Computed properties of Ca2Ag (I4/mcm)

The starting structure is a calculated one, made by putting other elements into a structure from the Materials Project or the Crystallography Open Database and relaxing it with the learned potential PET-OMat.

How was it computed?
Structure relaxed by r2SCAN in our DFT code. Relaxed separately: the hybrid HSE06 (our DFT code).

Computing times, on virtual CPUs of a shared AMD EPYC server
Method | k-points | One run
r2SCAN (our DFT code) | 7×7×7 | 39 s on 1 CPU
r2SCAN+SOC (our DFT code) | 7×7×7 | 64 s on 2 CPUs
HSE06 (our DFT code) | 6×6×6 | 66 s on 6 CPUs
One run is the wall time to compute the 6-atom cell from scratch, at fixed geometry with those k-points, plus any analysis of its bands, orbitals and charges, which differs between methods.

The plasma energy is the unscreened one, from the bands' slopes on the Fermi surface, which was sampled on a fine grid of its own, and not on the k-mesh. It is not the plasmon's energy, which is shifted by transitions between bands. Among metals that have been measured, Drude fits to optical data mostly come within 10% of such values for simple and noble metals. They are up to about 40% lower for transition metals and their compounds, and lower still for strongly correlated ones. The mean over directions is a root mean square. The product ρλ of resistivity and mean free path follows from the Fermi surface alone, which was sampled on a fine grid of its own, and not on the k-mesh. It assumes one mean free path λ for all electrons, and gives neither ρ nor λ by itself. The smaller it is, the less resistivity a thin film's or wire's surfaces add. As a guide to real films it is rough: among metals that have been measured, fits to resistivity against thickness match it for some, and are larger for most, at times tenfold. The mean over directions is a harmonic one. HSE06 tends to make a metal's bands too wide and its moments too large, so a GGA is often nearer to measurement.

Where are the atoms?
{"space_group": "I4/mcm (No. 140)", "abc_angstrom": [7.48, 7.48, 6.663], "angles": [90, 90, 90], "sites": [["Ca", "8h", 0.3241, 0.1759, 0], ["Ag", "4a", 0, 0, 0.25]]}

What does the calculation predict?
Formation energy (eV/atom): r2SCAN gives −0.216, HSE06 gives −0.204
Volume per atom (Å³): r2SCAN gives 31.06, HSE06 gives 32.18
Drude plasma energy (mean over directions), in eV: r2SCAN gives 4.65
Resistivity times mean free path, ρλ (mean over directions), in 10⁻¹⁶ Ω m²: r2SCAN gives 14.0

It has no band gap in r2SCAN. It has none in HSE06 either.

What is known of its stability?
At 0 K, r2SCAN finds a vibration that is very soft or unstable, though vdW-DF3-opt1 in the program Quantum ESPRESSO finds no imaginary vibration at the zone centre.